Relaxed structures: MnSe

Films of MnSe with (001) faces were cut to different thicknesses. Each has the bulk's composition, and bare surfaces. The in-plane lattice was held at the bulk's, and all atoms relaxed.

MnSe (Fm-3m), spin-polarized, relaxed in LDA (GPAW):
{"group": "Fm-3m", "cell": {"a": 5.104}, "sites": [["Mn", "4a", 0, 0, 0], ["Se", "4b", 0, 0, 0.5]]}

The (001) surface of MnSe (Fm-3m), 5.1 Å film, spin-polarized, relaxed in LDA (GPAW):
4
Lattice="3.6092 0 0 0 3.6092 0 0 0 15.558" pbc="T T F"
Se 0 0 6.272
Mn 1.805 1.805 6.8
Mn 0 0 8.758
Se 1.805 1.805 9.286

The (001) surface of MnSe (Fm-3m), 7.7 Å film, spin-polarized, relaxed in LDA (GPAW):
6
Lattice="3.6092 0 0 0 3.6092 0 0 0 18.1159" pbc="T T F"
Se 0 0 6.371
Mn 1.805 1.805 6.571
Mn 0 0 9.058
Se 1.805 1.805 9.058
Mn 1.805 1.805 11.545
Se 0 0 11.745

The (001) surface of MnSe (Fm-3m), 10.2 Å film, spin-polarized, relaxed in LDA (GPAW):
8
Lattice="3.6092 0 0 0 3.6092 0 0 0 20.6739" pbc="T T F"
Se 0 0 6.373
Mn 1.805 1.805 6.73
Mn 0 0 8.856
Se 1.805 1.805 9.224
Se 0 0 11.45
Mn 1.805 1.805 11.818
Mn 0 0 13.944
Se 1.805 1.805 14.3

The (001) surface of MnSe (Fm-3m), 12.8 Å film, spin-polarized, relaxed in LDA (GPAW):
10
Lattice="3.6092 0 0 0 3.6092 0 0 0 23.2319" pbc="T T F"
Se 0 0 6.391
Mn 1.805 1.805 6.67
Mn 0 0 8.935
Se 1.805 1.805 9.163
Se 0 0 11.616
Mn 1.805 1.805 11.616
Se 1.805 1.805 14.069
Mn 0 0 14.297
Mn 1.805 1.805 16.562
Se 0 0 16.841
